Na2InScS4 (P-3m1)

This crystal was derived from Rb2YScS4 (P-3m1) by replacing Y by In, then replacing Rb by Na.

Our DFT code relaxed the cell in r2SCAN, with our DFT code's soft PAW datasets, plane waves to 500 eV, Gaussian smearing of 0.02 eV. A copy was also relaxed with the hybrid HSE06 (our DFT code) and PBEsol (our DFT code).

Computing times, on virtual CPUs of a shared AMD EPYC server
Method | k-points | One run
r2SCAN (our DFT code) | 8×8×2 | 20 s on 1 CPU
PBEsol (our DFT code) | 8×8×2 | 12 s on 1 CPU
LAK (VASP) | 8×8×2 | not given
r2SCAN-L (VASP) | 8×8×2 | not given
r2SCAN0 (our DFT code) | 6×6×2 | 47 s on 2 CPUs
HSE06 (our DFT code) | 6×6×2 | 42 s on 2 CPUs
One run is the wall time to compute the 8-atom cell from scratch, at fixed geometry with those k-points, plus any analysis of its bands, orbitals and charges, which differs between methods. Semilocal runs correct the energies, forces and stresses of r2SCAN0 (our DFT code) and HSE06 (our DFT code) for a coarse k-mesh, and a single run's time leaves them out.

The formation energy's elemental references include the S8 molecule. The HSE06 k-mesh is coarse, which can put its gap about 0.05 eV off.

Property | Method and value
Band gap (eV) | r2SCAN gives 2.20, HSE06 gives 2.84, PBEsol gives 1.72
Formation energy (eV/atom) | r2SCAN gives −1.563, HSE06 gives −1.463, PBEsol gives −1.344
Volume per atom (Å³) | r2SCAN gives 20.81, HSE06 gives 20.81, PBEsol gives 20.41
Mean static permittivity | r2SCAN gives 14.3, PBEsol gives 15.4
Bulk modulus (GPa) | HSE06 gives 54, PBEsol gives 53
Harmonic-mean electron mass (m_e) | r2SCAN gives 0.715, HSE06 gives 0.595, PBEsol gives 0.643

In r2SCAN the gap is indirect; the valence edge is mainly S p; the conduction edge is mainly Sc d. r2SCAN0 typically makes a semiconductor's gap 0.7 eV too wide. The hybrid r2SCAN0 in our DFT code disagrees on the band gap, giving 3.80 eV.

At 0 K, r2SCAN finds no imaginary vibration at the zone centre.

The crystal is trigonal, P-3m1 (No. 164), with a = 3.777 Å, c = 13.473 Å. Its sites are S 2d (2/3, 1/3, 0.3945), 2d (2/3, 1/3, 0.1097); Sc 1b (0, 0, 1/2); Na 2d (1/3, 2/3, 0.2530); In 1a (0, 0, 0). Na has 6 S at 2.90 to 2.91 Å; Sc has 6 S at 2.60 Å; In has 6 S at 2.63 Å.